Relaxed structures: InAlSb2

Films of InAlSb2 with (11-20) faces were cut to different thicknesses. Each has the bulk's composition, and bare surfaces. Indices refer to the conventional cell of the ordered crystal (R3m). On the cubic axes of the simpler crystal in which Al and In aren't told apart, (11-20) is of the type {110}. The in-plane lattice was held at the bulk's, and all atoms relaxed.

The (11-20) surface of InAlSb2 (R3m), 4.5 Å film, relaxed in PBEsol (VASP):
8
Lattice="7.7646 0 0 -2.5903 7.3232 0 0 0 15.2424" pbc="T T F"
Sb 1.008 4.67 6.102
Sb 6.342 1.114 6.282
Al -1.069 3.543 7.326
In 1.478 7.15 7.345
In 2.773 3.488 7.898
Al -2.364 7.205 7.916
Sb 5.047 4.775 8.96
Sb 2.303 1.008 9.14

The (11-20) surface of InAlSb2 (R3m), 6.7 Å film, relaxed in PBEsol (VASP):
12
Lattice="7.7646 0 0 -2.5903 7.3232 0 0 0 17.4847" pbc="T T F"
Sb 1.238 4.484 6.149
Sb 6.602 0.96 6.311
In 1.493 7.174 6.9
Al -1.068 3.522 7.053
Al 7.492 0.2 8.742
Sb 2.294 1.005 8.742
In 2.293 3.842 8.742
Sb 5.026 4.782 8.742
Al -1.068 3.522 10.432
In 1.493 7.174 10.585
Sb 6.602 0.96 11.174
Sb 1.238 4.484 11.335

The (11-20) surface of InAlSb2 (R3m), 9.0 Å film, relaxed in PBEsol (VASP):
16
Lattice="7.7646 0 0 -2.5903 7.3232 0 0 0 19.7271" pbc="T T F"
Sb 1.216 4.503 6.042
Sb 6.589 0.954 6.335
Al -0.984 3.492 7.143
In 1.537 7.102 7.059
In 2.44 3.765 8.495
Al 7.599 0.118 8.671
Sb 5.107 4.726 8.807
Sb 2.371 0.971 8.875
Sb 6.402 1.064 10.92
Sb 1.076 4.633 10.852
Al 6.304 3.78 11.056
In 3.736 0.103 11.232
Al -2.279 7.154 12.584
In 2.832 3.441 12.668
Sb 5.294 4.615 13.392
Sb 2.511 0.841 13.686
